Relaxed structures: Kr

In pure Kr, every Kr atom was replaced by Ne, Ar or Xe. Each began in the structure of Kr, and the atoms and the lattice relaxed within its symmetry.

Ne (Im-3m), unstable to distortion according to a learned potential, relaxed in rVV10 (VASP) (doubtful: two programs disagree under rVV10):
{"group": "Im-3m", "cell": {"a": 3.234}, "sites": [["Ne", "2a", 0, 0, 0]]}

Ne (Im-3m), unstable to distortion according to a learned potential, relaxed in PBEsol+D3(BJ) (GPAW):
{"group": "Im-3m", "cell": {"a": 3.527}, "sites": [["Ne", "2a", 0, 0, 0]]}

Ar (Im-3m), unstable to distortion according to a learned potential, relaxed in HSE06+D3 (VASP):
{"group": "Im-3m", "cell": {"a": 4.427}, "sites": [["Ar", "2a", 0, 0, 0]]}

Ar (Im-3m), unstable to distortion according to a learned potential, relaxed in rVV10 (VASP):
{"group": "Im-3m", "cell": {"a": 4.103}, "sites": [["Ar", "2a", 0, 0, 0]]}

Ar (Im-3m), unstable to distortion according to a learned potential, relaxed in PBEsol+D3(BJ) (GPAW):
{"group": "Im-3m", "cell": {"a": 4.248}, "sites": [["Ar", "2a", 0, 0, 0]]}

Xe (Im-3m), unstable to distortion according to a learned potential, relaxed in PBEsol+D3(BJ) (GPAW):
{"group": "Im-3m", "cell": {"a": 4.814}, "sites": [["Xe", "2a", 0, 0, 0]]}
